Relaxed structures: Ga7AlP3As5

In Ga7AlP3As5, one As atom in 10 (site 4 of 5) was replaced by S, Te or Bi. All runs used one cell of 32 atoms, in which the atoms and the lattice relaxed.

S substituting for As (site 4 of 5) in Ga7AlP3As5 (Cm), 1 in 10, relaxed in r2SCAN:
32
Lattice="6.5385 1.9961 -0.0055 0.0006 7.9822 -0.0052 4.152 -2.0035 13.3773" pbc="T T T"
Al 6.488 2.009 0.01
Al 6.496 5.974 -0.006
As 0.601 5.984 1.228
As 0.593 1.999 1.268
Ga 3.012 1.997 1.714
Ga 3.015 5.981 1.705
P 3.565 3.991 2.92
P 3.568 7.98 2.904
Ga 5.891 7.977 3.318
Ga 5.883 3.994 3.367
As 6.535 1.978 4.591
As 6.531 6.003 4.607
Ga 2.423 -0.001 4.991
Ga 2.437 3.984 5.008
P 2.978 1.981 6.219
P 2.946 5.994 6.219
Ga 5.291 2.022 6.67
Ga 5.268 5.953 6.682
S 5.924 -0.003 7.904
As 5.936 3.987 7.918
Ga 8.352 3.991 8.274
Ga 8.361 7.972 8.298
As 8.898 1.996 9.584
As 8.888 5.978 9.604
Ga 4.761 -0.015 10.026
Ga 4.757 3.992 10.03
As 5.36 1.984 11.269
As 5.358 5.985 11.284
Ga 7.758 1.986 11.795
Ga 7.752 5.979 11.797
P 8.31 -0.008 12.994
P 8.315 3.983 12.984

S substituting for As (site 4 of 5) in Ga7AlP3As5 (Cm), 1 in 10, relaxed in PBEsol:
32
Lattice="6.5498 1.9845 0.0005 0.0063 7.9169 0.016 4.1583 -1.9487 13.3998" pbc="T T T"
Al 6.495 2.005 0.011
Al 6.505 5.928 0.009
As 0.616 5.936 1.247
As 0.603 1.982 1.293
Ga 3.024 1.989 1.719
Ga 3.028 5.942 1.72
P 3.578 3.965 2.943
P 3.584 7.92 2.935
Ga 5.907 7.924 3.332
Ga 5.893 3.976 3.386
As 6.554 1.968 4.607
As 6.558 5.968 4.635
Ga 2.43 0.016 4.993
Ga 2.449 3.966 5.026
P 2.983 1.975 6.244
P 2.954 5.961 6.253
Ga 5.295 2.019 6.674
Ga 5.273 5.936 6.694
S 5.932 0.017 7.921
As 5.949 3.976 7.955
Ga 8.367 3.992 8.301
Ga 8.371 7.941 8.331
As 8.91 2.01 9.619
As 8.903 5.959 9.647
Ga 4.764 0.021 10.039
Ga 4.759 3.996 10.063
As 5.372 2 11.304
As 5.376 5.971 11.329
Ga 7.771 2.015 11.823
Ga 7.768 5.974 11.839
P 8.322 0.035 13.027
P 8.33 3.991 13.03

Te substituting for As (site 4 of 5) in Ga7AlP3As5 (Cm), 1 in 10, relaxed in r2SCAN:
32
Lattice="6.6021 1.9985 -0.0087 0.0049 7.9779 0.0188 4.1718 -1.9598 13.556" pbc="T T T"
Al 6.543 1.987 0.024
Al 6.541 6.005 0.042
As 0.605 1.993 1.257
As 0.603 5.987 1.309
Ga 3.036 2.002 1.725
Ga 3.04 5.991 1.741
P 3.591 3.991 2.954
P 3.589 7.985 2.969
Ga 5.934 3.992 3.328
Ga 5.922 7.996 3.377
As 6.595 2.013 4.608
As 6.59 5.982 4.598
Ga 2.436 0.021 5.044
Ga 2.421 3.995 5.038
P 2.954 2.015 6.289
P 2.975 5.985 6.28
Ga 5.274 2.172 6.627
Ga 5.291 5.842 6.627
Te 5.98 0.017 8.028
As 5.99 4.004 8.045
Ga 8.439 4.026 8.387
Ga 8.654 8.003 8.456
As 8.968 2.051 9.772
As 8.999 5.981 9.778
Ga 4.805 4.015 10.188
Ga 4.717 0.044 10.385
As 5.402 2.063 11.524
As 5.398 5.982 11.515
Ga 7.814 2.033 11.986
Ga 7.816 6.025 11.98
P 8.375 0.032 13.183
P 8.374 4.031 13.196

Te substituting for As (site 4 of 5) in Ga7AlP3As5 (Cm), 1 in 10, relaxed in PBEsol:
32
Lattice="6.5889 1.9952 -0.0079 0.0058 7.9614 0.0183 4.1648 -1.956 13.523" pbc="T T T"
Al 6.528 1.983 0.023
Al 6.525 5.995 0.042
As 0.609 1.989 1.254
As 0.607 5.975 1.31
Ga 3.032 1.999 1.724
Ga 3.038 5.978 1.74
P 3.586 3.983 2.947
P 3.583 7.969 2.96
Ga 5.923 3.984 3.321
Ga 5.909 7.981 3.369
As 6.585 2.009 4.596
As 6.58 5.972 4.585
Ga 2.434 0.021 5.031
Ga 2.419 3.987 5.026
P 2.948 2.01 6.27
P 2.967 5.974 6.26
Ga 5.264 2.165 6.613
Ga 5.28 5.832 6.613
Te 5.97 0.017 8.009
As 5.982 3.996 8.027
Ga 8.425 4.019 8.362
Ga 8.637 7.986 8.434
As 8.947 2.049 9.748
As 8.978 5.967 9.758
Ga 4.794 4.007 10.161
Ga 4.709 0.045 10.359
As 5.397 2.061 11.495
As 5.391 5.967 11.484
Ga 7.802 2.028 11.96
Ga 7.803 6.013 11.956
P 8.355 0.032 13.153
P 8.354 4.022 13.165

Bi substituting for As (site 4 of 5) in Ga7AlP3As5 (Cm), 1 in 10, relaxed in r2SCAN:
32
Lattice="6.5998 1.9911 -0.0031 -0.0003 7.9654 0.0002 4.1935 -1.9911 13.5619" pbc="T T T"
Al 6.541 6.003 0.047
Al 6.553 9.927 0.025
As 0.608 1.987 1.231
As 0.595 5.979 1.324
Ga 3.03 1.99 1.713
Ga 3.032 5.975 1.727
P 3.589 3.977 2.947
P 3.581 7.971 2.963
Ga 5.945 3.971 3.305
Ga 5.918 7.977 3.397
As 6.584 2.02 4.617
As 6.575 5.947 4.577
Ga 2.388 3.98 5.031
Ga 2.425 0.003 5.063
P 2.951 2.016 6.283
P 2.996 5.949 6.266
Ga 5.315 5.854 6.642
Ga 5.28 2.107 6.666
Bi 6 -0.002 8.039
As 5.995 3.981 8.017
Ga 8.434 3.985 8.401
Ga 8.614 7.965 8.438
As 9.008 2.014 9.792
As 9.042 5.951 9.766
Ga 4.846 3.966 10.174
Ga 4.771 0.02 10.364
As 5.418 2.032 11.547
As 5.412 5.938 11.51
Ga 7.829 5.975 11.948
Ga 7.82 1.989 11.968
P 8.401 -0.006 13.182
P 8.393 3.989 13.191

Bi substituting for As (site 4 of 5) in Ga7AlP3As5 (Cm), 1 in 10, relaxed in PBEsol:
32
Lattice="6.5885 1.988 -0.0038 -0.0002 7.953 0.0004 4.1848 -1.9878 13.5318" pbc="T T T"
Al 6.525 5.998 0.048
Al 6.54 9.908 0.024
As 0.611 1.983 1.224
As 0.597 5.971 1.33
Ga 3.027 1.987 1.711
Ga 3.031 5.966 1.726
P 3.584 3.971 2.941
P 3.574 7.959 2.956
Ga 5.934 3.963 3.292
Ga 5.903 7.966 3.394
As 6.574 2.018 4.607
As 6.563 5.936 4.564
Ga 2.384 3.974 5.018
Ga 2.421 0.003 5.052
P 2.989 5.94 6.249
P 2.943 2.013 6.266
Ga 5.267 2.104 6.65
Ga 5.303 5.843 6.624
Bi 5.989 -0.003 8.022
As 5.985 3.974 7.997
Ga 8.42 3.979 8.378
Ga 8.603 7.953 8.416
As 9.024 5.941 9.745
As 8.991 2.012 9.769
Ga 4.838 3.959 10.148
Ga 4.762 0.023 10.347
As 5.41 2.034 11.524
As 5.403 5.927 11.482
Ga 7.809 1.986 11.945
Ga 7.815 5.966 11.923
P 8.382 -0.007 13.154
P 8.372 3.983 13.161
